Sc3ZnN (P63/m)

Sc3ZnN was modelled from Sc3ZnO (P63/m) by replacing O by N.

We optimised the atoms and lattice with plane-wave r2SCAN in our DFT code, keeping the symmetry. We then ran the hybrid HSE06 (our DFT code) on the result. For comparison we relaxed it with PBEsol (our DFT code) and PBEsol+U (VASP; U = 7.5 eV on Zn d).

Computing times, on virtual CPUs of a shared AMD EPYC server
Method | k-points | One run
r2SCAN (our DFT code) | 7×7×7 | 54 s on 1 CPU
PBEsol (our DFT code) | 7×7×7 | 29 s on 1 CPU
PBEsol+U (VASP) | 7×7×7 | not given
revTPSS (VASP) | 7×7×7 | not given
HSE06 (our DFT code) | 7×7×7 | 44 s on 8 CPUs
HISS (our DFT code) | 7×7×7 | 47 s on 8 CPUs
One run is the wall time to compute the 10-atom cell from scratch, at fixed geometry with those k-points, plus any analysis of its bands, orbitals and charges, which differs between methods.

HSE06 tends to make a metal's bands too wide and its moments too large, so a GGA is often nearer to measurement. The density of states is a broadened average over interpolated bands, and can be 20% or more from the value at the Fermi level itself.

The crystal is hexagonal (P63/m). Its primitive cell in POSCAR format:
Sc3ZnN
1.0
6.158 0 0
-3.079 5.333 0
0 0 5.2873
N Sc Zn
2 6 2
Direct
0 0 0
0 0 0.5
0.3217 0.1227 0.25
0.6783 0.8773 0.75
0.199 0.3217 0.75
0.801 0.6783 0.25
0.8773 0.199 0.25
0.1227 0.801 0.75
0.3333 0.6667 0.25
0.6667 0.3333 0.75

Property | Method and value
Formation energy (eV/atom) | r2SCAN gives −0.999, PBEsol gives −0.938
Volume per atom (Å³) | r2SCAN gives 17.36, PBEsol gives 16.91, PBEsol+U gives 17.08
Bulk modulus (GPa) | PBEsol gives 85
Density of states at E_F (states/eV per atom) | r2SCAN gives 0.33, HSE06 gives 0.17, PBEsol gives 0.50, PBEsol+U gives 0.60
Shear modulus (GPa) | PBEsol gives 34
Highest phonon at Γ (cm⁻¹) | PBEsol gives 705

It has no band gap in r2SCAN, and the states at the Fermi level are mainly Sc d. It has none in HSE06 or HISS either. The machine-learned potential MACE-MPA-0 disagrees on the highest TO phonon at Γ, giving 483 cm⁻¹.

At 0 K, r2SCAN finds no imaginary vibration in a supercell of 80 atoms, though the machine-learned potential MACE-MPA-0 finds almost no stiffness against one strain.